Relaxed structures: PtPd3

The amount of Au in PtPd3 was varied, by putting it in place of one Pt atom in cells of 36 and 16 atoms. In each cell the atoms and the lattice relaxed.

PtPd3 (P-6m2), relaxed in r2SCAN (our DFT code):
{"group": "P-6m2", "cell": {"a": 2.753, "c": 9.149}, "sites": [["Pd", "1a", 0, 0, 0], ["Pd", "2h", "1/3", "2/3", 0.2482], ["Pt", "1f", "2/3", "1/3", 0.5]]}

PtPd3 (P-6m2), relaxed in PBEsol (our DFT code):
{"group": "P-6m2", "cell": {"a": 2.735, "c": 9.062}, "sites": [["Pd", "1a", 0, 0, 0], ["Pd", "2h", "1/3", "2/3", 0.2482], ["Pt", "1f", "2/3", "1/3", 0.5]]}

PtPd3 (P-6m2), relaxed in LDA (VASP):
{"group": "P-6m2", "cell": {"a": 2.717, "c": 8.991}, "sites": [["Pd", "1a", 0, 0, 0], ["Pd", "2h", "1/3", "2/3", 0.2477], ["Pt", "1f", "2/3", "1/3", 0.5]]}

PtPd3 (P-6m2), relaxed in r2SCAN+SOC (our DFT code):
{"group": "P-6m2", "cell": {"a": 2.756, "c": 9.131}, "sites": [["Pd", "1a", 0, 0, 0], ["Pd", "2h", "1/3", "2/3", 0.2488], ["Pt", "1f", "2/3", "1/3", 0.5]]}

PtPd3 (P-6m2), relaxed in HSE06 (our DFT code):
{"group": "P-6m2", "cell": {"a": 2.75, "c": 9.134}, "sites": [["Pd", "1a", 0, 0, 0], ["Pd", "2h", "1/3", "2/3", 0.2493], ["Pt", "1f", "2/3", "1/3", 0.5]]}

PtPd3 (P-6m2), relaxed in HSE12s (our DFT code):
{"group": "P-6m2", "cell": {"a": 2.747, "c": 9.124}, "sites": [["Pd", "1a", 0, 0, 0], ["Pd", "2h", "1/3", "2/3", 0.2495], ["Pt", "1f", "2/3", "1/3", 0.5]]}

Au substituting for Pt in PtPd3 (P-6m2), 11.1% Au, relaxed in r2SCAN (our DFT code):
{"group": "P-6m2", "cell": {"a": 8.277, "c": 9.148}, "sites": [["Au", "1b", 0, 0, 0.5], ["Pd", "3j", 0.1111, 0.2221, 0], ["Pd", "3j", 0.1112, 0.5556, 0], ["Pd", "3j", 0.4456, 0.2228, 0], ["Pd", "6n", 0.2221, 0.4443, 0.2483], ["Pd", "6n", 0.2231, 0.1116, 0.2468], ["Pd", "6n", 0.5556, 0.1112, 0.2482], ["Pt", "1d", "1/3", "2/3", 0.5], ["Pt", "1f", "2/3", "1/3", 0.5], ["Pt", "6m", 0, 0.3353, 0.5]]}

Au substituting for Pt in PtPd3 (P-6m2), 11.1% Au, relaxed in PBEsol (our DFT code):
{"group": "P-6m2", "cell": {"a": 8.222, "c": 9.06}, "sites": [["Au", "1b", 0, 0, 0.5], ["Pd", "3j", 0.1111, 0.2221, 0], ["Pd", "3j", 0.1112, 0.5556, 0], ["Pd", "3j", 0.4455, 0.2227, 0], ["Pd", "6n", 0.2221, 0.4443, 0.2483], ["Pd", "6n", 0.2232, 0.1116, 0.2469], ["Pd", "6n", 0.5556, 0.1112, 0.2483], ["Pt", "1d", "1/3", "2/3", 0.5], ["Pt", "1f", "2/3", "1/3", 0.5], ["Pt", "6m", 0.0001, 0.3351, 0.5]]}

Au substituting for Pt in PtPd3 (P-6m2), 11.1% Au, relaxed in r2SCAN+SOC (our DFT code):
{"group": "P-6m2", "cell": {"a": 8.285, "c": 9.129}, "sites": [["Au", "1b", 0, 0, 0.5], ["Pd", "3j", 0.1111, 0.2222, 0], ["Pd", "3j", 0.1112, 0.5556, 0], ["Pd", "3j", 0.4455, 0.2228, 0], ["Pd", "6n", 0.2221, 0.4443, 0.2491], ["Pd", "6n", 0.2232, 0.1116, 0.2475], ["Pd", "6n", 0.5556, 0.1112, 0.2489], ["Pt", "1d", "1/3", "2/3", 0.5], ["Pt", "1f", "2/3", "1/3", 0.5], ["Pt", "6m", 0, 0.3351, 0.5]]}

Au substituting for Pt in PtPd3 (P-6m2), 11.1% Au, relaxed in HSE06 (our DFT code):
{"group": "P-6m2", "cell": {"a": 8.272, "c": 9.124}, "sites": [["Au", "1b", 0, 0, 0.5], ["Pd", "3j", 0.1109, 0.5555, 0], ["Pd", "3j", 0.1111, 0.2221, 0], ["Pd", "3j", 0.4464, 0.2232, 0], ["Pd", "6n", 0.2224, 0.4448, 0.249], ["Pd", "6n", 0.2229, 0.1114, 0.2471], ["Pd", "6n", 0.5556, 0.1112, 0.2492], ["Pt", "1d", "1/3", "2/3", 0.5], ["Pt", "1f", "2/3", "1/3", 0.5], ["Pt", "6m", 0, 0.3347, 0.5]]}

Au substituting for Pt in PtPd3 (P-6m2), 11.1% Au, relaxed in HSE12s (our DFT code):
{"group": "P-6m2", "cell": {"a": 8.274, "c": 9.092}, "sites": [["Au", "1b", 0, 0, 0.5], ["Pd", "3j", 0.1109, 0.5554, 0], ["Pd", "3j", 0.1111, 0.2223, 0], ["Pd", "3j", 0.4468, 0.2234, 0], ["Pd", "6n", 0.2225, 0.4449, 0.2492], ["Pd", "6n", 0.2228, 0.1114, 0.2473], ["Pd", "6n", 0.5556, 0.1111, 0.2494], ["Pt", "1d", "1/3", "2/3", 0.5], ["Pt", "1f", "2/3", "1/3", 0.5], ["Pt", "6m", 0.3345, 0.0001, 0.5]]}

Au substituting for Pt in PtPd3 (P-6m2), 25% Au, relaxed in r2SCAN (our DFT code):
{"group": "P-6m2", "cell": {"a": 5.534, "c": 9.144}, "sites": [["Au", "1b", 0, 0, 0.5], ["Pd", "1e", "2/3", "1/3", 0], ["Pd", "2h", "1/3", "2/3", 0.2489], ["Pd", "3j", 0.1667, 0.3335, 0], ["Pd", "6n", 0.3346, 0.1673, 0.2471], ["Pt", "3k", 0, 0.5, 0.5]]}

Au substituting for Pt in PtPd3 (P-6m2), 25% Au, relaxed in PBEsol (our DFT code):
{"group": "P-6m2", "cell": {"a": 5.495, "c": 9.06}, "sites": [["Au", "1b", 0, 0, 0.5], ["Pd", "1e", "2/3", "1/3", 0], ["Pd", "2h", "1/3", "2/3", 0.2488], ["Pd", "3j", 0.1667, 0.3335, 0], ["Pd", "6n", 0.3346, 0.1673, 0.2471], ["Pt", "3k", 0, 0.5, 0.5]]}

Au substituting for Pt in PtPd3 (P-6m2), 25% Au, relaxed in LDA (VASP):
{"group": "P-6m2", "cell": {"a": 5.457, "c": 8.989}, "sites": [["Au", "1b", 0, 0, 0.5], ["Pd", "1e", "2/3", "1/3", 0], ["Pd", "2h", "1/3", "2/3", 0.2483], ["Pd", "3j", 0.1668, 0.3335, 0], ["Pd", "6n", 0.3345, 0.1673, 0.2467], ["Pt", "3k", 0.5, 0, 0.5]]}

Au substituting for Pt in PtPd3 (P-6m2), 25% Au, relaxed in r2SCAN+SOC (our DFT code):
{"group": "P-6m2", "cell": {"a": 5.537, "c": 9.13}, "sites": [["Au", "1b", 0, 0, 0.5], ["Pd", "1e", "2/3", "1/3", 0], ["Pd", "2h", "1/3", "2/3", 0.2496], ["Pd", "3j", 0.1667, 0.3334, 0], ["Pd", "6n", 0.3347, 0.1674, 0.2477], ["Pt", "3k", 0.0001, 0.5001, 0.5]]}

Au substituting for Pt in PtPd3 (P-6m2), 25% Au, relaxed in HSE06 (our DFT code):
{"group": "P-6m2", "cell": {"a": 5.531, "c": 9.13}, "sites": [["Au", "1b", 0, 0, 0.5], ["Pd", "1e", "2/3", "1/3", 0], ["Pd", "2h", "1/3", "2/3", 0.2489], ["Pd", "3j", 0.1668, 0.3336, 0], ["Pd", "6n", 0.3345, 0.1672, 0.2477], ["Pt", "3k", 0.0002, 0.5001, 0.5]]}

Au substituting for Pt in PtPd3 (P-6m2), 25% Au, relaxed in HSE12s (our DFT code):
{"group": "P-6m2", "cell": {"a": 5.529, "c": 9.115}, "sites": [["Au", "1b", 0, 0, 0.5], ["Pd", "1e", "2/3", "1/3", 0], ["Pd", "2h", "1/3", "2/3", 0.249], ["Pd", "3j", 0.1668, 0.3336, 0], ["Pd", "6n", 0.3345, 0.1672, 0.2478], ["Pt", "3k", 0.0002, 0.5001, 0.5]]}
